Computed properties of Ta3Nb4C2N5 (R3m)

The starting structure is that of NbN (Fm-3m), with 2/7 of the N replaced by C and 3/7 of the Nb replaced by Ta in one ordered arrangement.

How was it computed?
Structure relaxed by r2SCAN in the program VASP. Relaxed separately: PBEsol (VASP).

Computing times, on virtual CPUs of a shared Intel Xeon server
Method | k-points | One run
r2SCAN (VASP) | 12×12×12 | 6.1 min on 16 CPUs
PBEsol (VASP) | 12×12×12 | 2.6 min on 16 CPUs
TASK (VASP) | 12×12×12 | 5 min on 16 CPUs
One run is the wall time to compute the 14-atom cell from scratch, at fixed geometry with those k-points, plus any analysis of its bands, orbitals and charges, which differs between methods.

A machine-learned potential finds that this structure, once disturbed, distorts and gains at least 30 meV per atom. The formation energy's elemental references include diamond-cubic C. The density of states is a broadened average over interpolated bands, and can be 20% or more from the value at the Fermi level itself. The k-mesh alone can make changes of about 3% in the density of states, so its trend here is hardly resolved.

Where are the atoms?
The crystal is trigonal (R3m). Its primitive cell in fractional coordinates:
a, b, c = 3.14, 3.14, 18.006 Å; α, β, γ = 95°, 90°, 60°
C 0 0 0
C 0.4296 0.1409 0.7113
N 0.2834 0.4332 0.1498
N 0.5715 0.8569 0.2854
N 0.8581 0.2838 0.4257
N 0.1432 0.7136 0.5703
N 0.7135 0.573 0.8596
Nb 0.6443 0.7114 0.0671
Nb 0.2146 0.5709 0.3563
Nb 0.5015 0.9969 0.4954
Nb 0.0736 0.8527 0.7791
Ta 0.9268 0.1463 0.2195
Ta 0.7847 0.4307 0.646
Ta 0.3552 0.2896 0.9344

What does the calculation predict?
Property | Method and value
Formation energy (eV/atom) | r2SCAN gives −1.020, PBEsol gives −1.040
Volume per atom (Å³) | r2SCAN gives 10.92, PBEsol gives 10.69
Density of states within 0.4 eV of E_F (states/eV per atom) | r2SCAN gives 0.37, PBEsol gives 0.39

It has no band gap in r2SCAN, and the states at the Fermi level are mainly Nb d and Ta d.

What is known of its stability?
At 0 K, the machine-learned potential MACE-MPA-0 finds it unstable, with imaginary vibration at the zone centre (down to 49i cm⁻¹).